Relaxed structures from a DFT study of Sc on Ge's site in GeSi (F-43m)

They can include metastable forms and reference structures, such as a clean host or a free molecule. Learned potentials proposed many of the starting structures, and made any amorphous part.

A periodic cell (Ge26ScSi27, charge -1), relaxed in DD-RSH-CAM:
54
Lattice="-8.3202 0 8.3202 0 8.3202 8.3202 -8.3202 8.3202 0" pbc="T T T"
Ge -2.765 0.137 2.75
Ge -5.565 2.806 2.773
Ge -8.244 5.553 2.763
Si -4.164 4.207 4.14
Si -6.912 7.005 4.139
Si -9.67 9.79 4.165
Ge -2.795 2.804 5.539
Ge -11.077 5.575 5.505
Ge -5.566 5.559 5.539
Ge -8.328 8.344 5.54
Si -6.939 4.16 6.928
Si -9.712 6.956 6.926
Si -4.166 7.003 6.883
Si -12.509 9.735 6.928
Si -6.919 9.75 6.901
Si -9.652 12.508 6.861
Ge -2.761 5.567 8.2
Ge -8.323 5.553 8.31
Ge -11.106 8.341 8.303
Ge -5.558 8.341 8.308
Ge -13.916 11.058 8.345
Ge -8.322 11.108 8.299
Sc -8.855 15.986 8.874
Si -15.434 9.621 9.573
Si -6.898 12.513 9.637
Si -9.724 4.182 9.703
Si -12.512 6.979 9.695
Si -6.94 6.955 9.698
Si -9.706 9.721 9.691
Si -4.186 9.786 9.656
Si -12.469 12.496 9.665
Si -10.558 14.451 10.521
Ge -13.898 8.423 11.042
Ge -8.28 2.8 11.058
Ge -11.1 5.597 11.074
Ge -5.506 5.584 11.063
Ge -8.319 8.341 11.092
Ge -11.081 11.112 11.073
Si -15.238 12.532 12.423
Si -9.721 6.977 12.487
Si -12.476 9.738 12.457
Si -6.94 9.733 12.493
Si -9.673 12.47 12.488
Si -12.469 15.321 12.466
Ge -8.266 5.589 13.823
Ge -13.855 11.145 13.831
Ge -5.591 8.324 13.9
Ge -11.062 8.422 13.88
Ge -8.351 11.041 13.921
Si -12.451 12.523 15.226
Si -15.362 15.353 15.328
Si -9.588 9.599 15.426
Ge -11.074 11.109 16.583
Ge -13.856 13.912 16.566
